Monoclinic SrSc2O4 from first principles

SrSc2O4 was derived from BaIn2O4 (P21/m) by replacing Ba by Sr, then replacing In by Sc.

The geometry is from PBEsol (our DFT code, 420 eV cutoff) under symmetry constraints. Single-point runs followed with the hybrid HSE06 (VASP). Values from the machine-learned potential SevenNet-0 and r2SCAN (our DFT code) follow a separate relaxation.

Computing times, on virtual CPUs of a shared Intel Xeon server
Method | k-points | One run
PBEsol (our DFT code) | 4×6×4 | 75 s on 1 CPU
r2SCAN (our DFT code) | 4×6×4 | 61 s on 1 CPU
TASK (VASP) | 4×6×4 | not given
r2SCAN0 (VASP) | 3×4×2 | not given
HSE06 (VASP) | 3×4×2 | not given
HSE06+BSE (VASP) | 4×5×3 | not given
SevenNet-0 | n/a | under 1 s on 1 CPU
One run is the wall time to compute the 14-atom cell from scratch, at fixed geometry with those k-points, plus any analysis of its bands, orbitals and charges, which differs between methods. The time of a method with +BSE in its name includes its semilocal bands and screening, but not the run whose gap it borrows.

Property | PBEsol | HSE06 | SevenNet-0 | r2SCAN
Band gap (eV) | 3.94 | 5.69 | n/a | 4.48
Formation energy (eV/atom) | −3.424 | n/a | −3.382 | −3.635
Volume per atom (Å³) | 13.58 | n/a | 14.14 | 13.82
Mean static permittivity | 16.2 | n/a | n/a | 15.0
Bulk modulus (GPa) | 125 | n/a | 116 | 127
Harmonic-mean electron mass (m_e) | n/a | n/a | n/a | 1.405

In PBEsol the gap is nearly direct; the valence edge is mainly O p; the conduction edge is mainly Sc d and Sr d. Excitons were added by the Bethe-Salpeter equation (HSE06+BSE, in VASP), on r2SCAN bands moved rigidly to the gap of HSE06. In tests, such excitons' binding energies lay 10 to 90% above those of published calculations. The ions are held still. In a polar crystal their screening weakens the real binding, at times severalfold if it is well under 1 eV. The equation's k-mesh and limited bands can put its refractive index 5% off, or 10% near the absorption edge. HSE06's gap is often 1 to 3 eV too narrow in a wide-gap crystal, and about 1 eV in a thin film, which puts the excitons too low by as much, and an index up to 15% too high. In HSE06+BSE, the lowest direct exciton's binding energy is 0.93 eV, the lowest bright exciton's energy is 5.07 eV and the mean refractive index at 589 nm is 2.01. The binding energy counts from the smallest direct gap, and that exciton is dark or weak.

At 0 K, PBEsol finds no imaginary vibration at the zone centre.

data_SrSc2O4
_symmetry_space_group_name_H-M 'P21/m'
_symmetry_Int_Tables_number 11
_cell_length_a 6.134
_cell_length_b 4.108
_cell_length_c 7.704
_cell_angle_alpha 90
_cell_angle_beta 101.58
_cell_angle_gamma 90
loop_
_atom_site_label
_atom_site_fract_x
_atom_site_fract_y
_atom_site_fract_z
O1 0.0382 0.75 0.6872
O2 0.1446 0.75 0.0743
O3 0.4454 0.25 0.3144
O4 0.6401 0.75 0.0687
Sc1 0.6557 0.25 0.1339
Sc2 0.1572 0.25 0.1151
Sr1 0.2306 0.75 0.4286

Sr has 7 O at 2.51 to 2.68 Å; Sc has 6 O at 2.06 to 2.20 Å.